Relaxed structures: In2AlPAs2

Hydrostatic pressure was applied to In2AlPAs2. The atoms and the lattice relaxed at each pressure.

In2AlPAs2 (Cm), relaxed in PBE+D3(BJ) (GPAW):
{"group": "Cm", "cell": {"a": 13.752, "b": 4.159, "c": 5.883, "beta": 115.15}, "sites": [["Al", "2a", 0.3379, 0.5, 0.0825], ["As", "2a", 0.1739, 0.5, 0.6882], ["As", "2a", 0.3343, 0, 0.3081], ["In", "2a", 0.1649, 0, 0.4098], ["In", "2a", 0.4968, 0, 0.7571], ["P", "2a", 0.4922, 0.5, 0.0042]]}

In2AlPAs2 (Cm), at 2 GPa, relaxed in PBE (VASP):
{"group": "Cm", "cell": {"a": 13.775, "b": 4.165, "c": 5.894, "beta": 115.16}, "sites": [["Al", "2a", 0.338, 0.5, 0.0825], ["As", "2a", 0.1741, 0.5, 0.6889], ["As", "2a", 0.3343, 0, 0.3074], ["In", "2a", 0.1649, 0, 0.4098], ["In", "2a", 0.4967, 0, 0.7571], ["P", "2a", 0.492, 0.5, 0.0044]]}

In2AlPAs2 (Cm), at 4 GPa, relaxed in PBE (VASP):
{"group": "Cm", "cell": {"a": 13.646, "b": 4.127, "c": 5.838, "beta": 115.14}, "sites": [["Al", "2a", 0.338, 0.5, 0.083], ["As", "2a", 0.1742, 0.5, 0.6892], ["As", "2a", 0.3343, 0, 0.3072], ["In", "2a", 0.1648, 0, 0.4095], ["In", "2a", 0.4967, 0, 0.7569], ["P", "2a", 0.492, 0.5, 0.0042]]}

In2AlPAs2 (Cm), at 8 GPa, relaxed in PBE (VASP):
{"group": "Cm", "cell": {"a": 13.429, "b": 4.063, "c": 5.744, "beta": 115.11}, "sites": [["Al", "2a", 0.338, 0.5, 0.0839], ["As", "2a", 0.1745, 0.5, 0.6898], ["As", "2a", 0.3343, 0, 0.3069], ["In", "2a", 0.1647, 0, 0.409], ["In", "2a", 0.4966, 0, 0.7565], ["P", "2a", 0.4919, 0.5, 0.0039]]}

In2AlPAs2 (Cm), at 8 GPa, relaxed in PBE+D3(BJ) (GPAW):
{"group": "Cm", "cell": {"a": 13.3, "b": 4.026, "c": 5.687, "beta": 115.09}, "sites": [["Al", "2a", 0.3379, 0.5, 0.0843], ["As", "2a", 0.1744, 0.5, 0.6894], ["As", "2a", 0.3343, 0, 0.3074], ["In", "2a", 0.1647, 0, 0.409], ["In", "2a", 0.4966, 0, 0.7563], ["P", "2a", 0.4921, 0.5, 0.0036]]}
